Relaxed structures: MoN

In MoN, one Mo atom in 16 (site 2 of 2) was replaced by Fe, Ag or Pb. All runs used one cell of 32 atoms, in which the atoms and the lattice relaxed.

MoN (P63/mmc), relaxed in PBEsol (Quantum ESPRESSO):
{"group": "P6_3/mmc", "cell": {"a": 2.83, "c": 11.288}, "sites": [["Mo", "2a", 0, 0, 0], ["Mo", "2b", 0, 0, 0.25], ["N", "4f", "1/3", "2/3", 0.629]]}

MoN (P63/mmc), relaxed in BEEF-vdW (VASP):
{"group": "P6_3/mmc", "cell": {"a": 2.865, "c": 11.446}, "sites": [["Mo", "2a", 0, 0, 0], ["Mo", "2b", 0, 0, 0.25], ["N", "4f", "1/3", "2/3", 0.1296]]}

Fe substituting for Mo (site 2 of 2) in MoN (P63/mmc), 1 in 16, spin-polarized, relaxed in PBEsol (Quantum ESPRESSO):
{"group": "P-6m2", "cell": {"a": 5.651, "c": 11.256}, "sites": [["Fe", "1a", 0, 0, 0], ["Mo", "1b", 0, 0, 0.5], ["Mo", "2g", 0, 0, 0.2448], ["Mo", "3j", 0.0013, 0.5006, 0], ["Mo", "3k", 0.5, 0.0001, 0.5], ["Mo", "6n", 0.5022, 0.0043, 0.2489], ["N", "2h", "1/3", "2/3", 0.3778], ["N", "2i", "2/3", "1/3", 0.1182], ["N", "6n", 0.1667, 0.3334, 0.1233], ["N", "6n", 0.3335, 0.1668, 0.3797]]}

Fe substituting for Mo (site 2 of 2) in MoN (P63/mmc), 1 in 16, spin-polarized, relaxed in BEEF-vdW (VASP):
{"group": "P-6m2", "cell": {"a": 5.724, "c": 11.411}, "sites": [["Fe", "1a", 0, 0, 0], ["Mo", "1b", 0, 0, 0.5], ["Mo", "2g", 0, 0, 0.2444], ["Mo", "3j", 0.0012, 0.5006, 0], ["Mo", "3k", 0.5, 0.0001, 0.5], ["Mo", "6n", 0.5029, 0.0058, 0.2489], ["N", "2h", "1/3", "2/3", 0.3781], ["N", "2i", "2/3", "1/3", 0.1175], ["N", "6n", 0.1672, 0.3343, 0.1238], ["N", "6n", 0.3336, 0.1668, 0.3805]]}

Fe substituting for Mo (site 2 of 2) in MoN (P63/mmc), 1 in 16, spin-polarized, relaxed in r2SCAN (VASP):
{"group": "P-6m2", "cell": {"a": 5.699, "c": 11.357}, "sites": [["Fe", "1a", 0, 0, 0], ["Mo", "1b", 0, 0, 0.5], ["Mo", "2g", 0, 0, 0.2447], ["Mo", "3j", 0.0012, 0.5006, 0], ["Mo", "3k", 0.0004, 0.5002, 0.5], ["Mo", "6n", 0.5049, 0.0099, 0.2488], ["N", "2h", "1/3", "2/3", 0.3772], ["N", "2i", "2/3", "1/3", 0.1166], ["N", "6n", 0.1671, 0.3341, 0.1239], ["N", "6n", 0.3337, 0.1668, 0.3809]]}

Ag substituting for Mo (site 2 of 2) in MoN (P63/mmc), 1 in 16, relaxed in PBEsol (Quantum ESPRESSO):
{"group": "P-6m2", "cell": {"a": 5.692, "c": 11.324}, "sites": [["Ag", "1a", 0, 0, 0], ["Mo", "1b", 0, 0, 0.5], ["Mo", "2g", 0, 0, 0.2473], ["Mo", "3j", 0.0045, 0.5023, 0], ["Mo", "3k", 0.0001, 0.5, 0.5], ["Mo", "6n", 0.5074, 0.0147, 0.2509], ["N", "2h", "1/3", "2/3", 0.3772], ["N", "2i", "2/3", "1/3", 0.116], ["N", "6n", 0.174, 0.3481, 0.1355], ["N", "6n", 0.334, 0.167, 0.3821]]}

Ag substituting for Mo (site 2 of 2) in MoN (P63/mmc), 1 in 16, relaxed in BEEF-vdW (VASP):
{"group": "P-6m2", "cell": {"a": 5.766, "c": 11.491}, "sites": [["Ag", "1a", 0, 0, 0], ["Mo", "1b", 0, 0, 0.5], ["Mo", "2g", 0, 0, 0.2471], ["Mo", "3j", 0.0044, 0.5022, 0], ["Mo", "3k", 0.0001, 0.5, 0.5], ["Mo", "6n", 0.5081, 0.0162, 0.2508], ["N", "2h", "1/3", "2/3", 0.3777], ["N", "2i", "2/3", "1/3", 0.1153], ["N", "6n", 0.174, 0.348, 0.1369], ["N", "6n", 0.3343, 0.1672, 0.383]]}

Ag substituting for Mo (site 2 of 2) in MoN (P63/mmc), 1 in 16, relaxed in r2SCAN (VASP):
{"group": "P-6m2", "cell": {"a": 5.739, "c": 11.427}, "sites": [["Ag", "1a", 0, 0, 0], ["Mo", "1b", 0, 0, 0.5], ["Mo", "2g", 0, 0, 0.2468], ["Mo", "3j", 0.0044, 0.5022, 0], ["Mo", "3k", 0.0004, 0.5002, 0.5], ["Mo", "6n", 0.5093, 0.0185, 0.2506], ["N", "2h", "1/3", "2/3", 0.3771], ["N", "2i", "2/3", "1/3", 0.1146], ["N", "6n", 0.1739, 0.3477, 0.1366], ["N", "6n", 0.3344, 0.1672, 0.3831]]}

Pb substituting for Mo (site 2 of 2) in MoN (P63/mmc), 1 in 16, relaxed in PBEsol (Quantum ESPRESSO):
{"group": "P-6m2", "cell": {"a": 5.72, "c": 11.424}, "sites": [["Mo", "1b", 0, 0, 0.5], ["Mo", "2g", 0, 0, 0.2541], ["Mo", "3j", 0.5007, 0.0013, 0], ["Mo", "3k", 0.0019, 0.5009, 0.5], ["Mo", "6n", 0.5077, 0.0154, 0.2534], ["N", "2h", "1/3", "2/3", 0.3766], ["N", "2i", "2/3", "1/3", 0.117], ["N", "6n", 0.1745, 0.349, 0.1411], ["N", "6n", 0.3344, 0.1672, 0.3835], ["Pb", "1a", 0, 0, 0]]}

Pb substituting for Mo (site 2 of 2) in MoN (P63/mmc), 1 in 16, relaxed in BEEF-vdW (VASP):
{"group": "P-6m2", "cell": {"a": 5.799, "c": 11.605}, "sites": [["Mo", "1b", 0, 0, 0.5], ["Mo", "2g", 0, 0, 0.254], ["Mo", "3j", 0.5013, 0.0025, 0], ["Mo", "3k", 0.0016, 0.5008, 0.5], ["Mo", "6n", 0.5088, 0.0175, 0.2539], ["N", "2h", "1/3", "2/3", 0.3772], ["N", "2i", "2/3", "1/3", 0.1161], ["N", "6n", 0.1745, 0.3491, 0.1441], ["N", "6n", 0.3347, 0.1673, 0.3846], ["Pb", "1a", 0, 0, 0]]}

Pb substituting for Mo (site 2 of 2) in MoN (P63/mmc), 1 in 16, relaxed in r2SCAN (VASP):
{"group": "P-6m2", "cell": {"a": 5.771, "c": 11.532}, "sites": [["Mo", "1b", 0, 0, 0.5], ["Mo", "2g", 0, 0, 0.2539], ["Mo", "3j", 0.501, 0.0021, 0], ["Mo", "3k", 0.0016, 0.5008, 0.5], ["Mo", "6n", 0.5099, 0.0199, 0.2535], ["N", "2h", "1/3", "2/3", 0.3764], ["N", "2i", "2/3", "1/3", 0.1153], ["N", "6n", 0.1745, 0.349, 0.1433], ["N", "6n", 0.3348, 0.1674, 0.3846], ["Pb", "1a", 0, 0, 0]]}
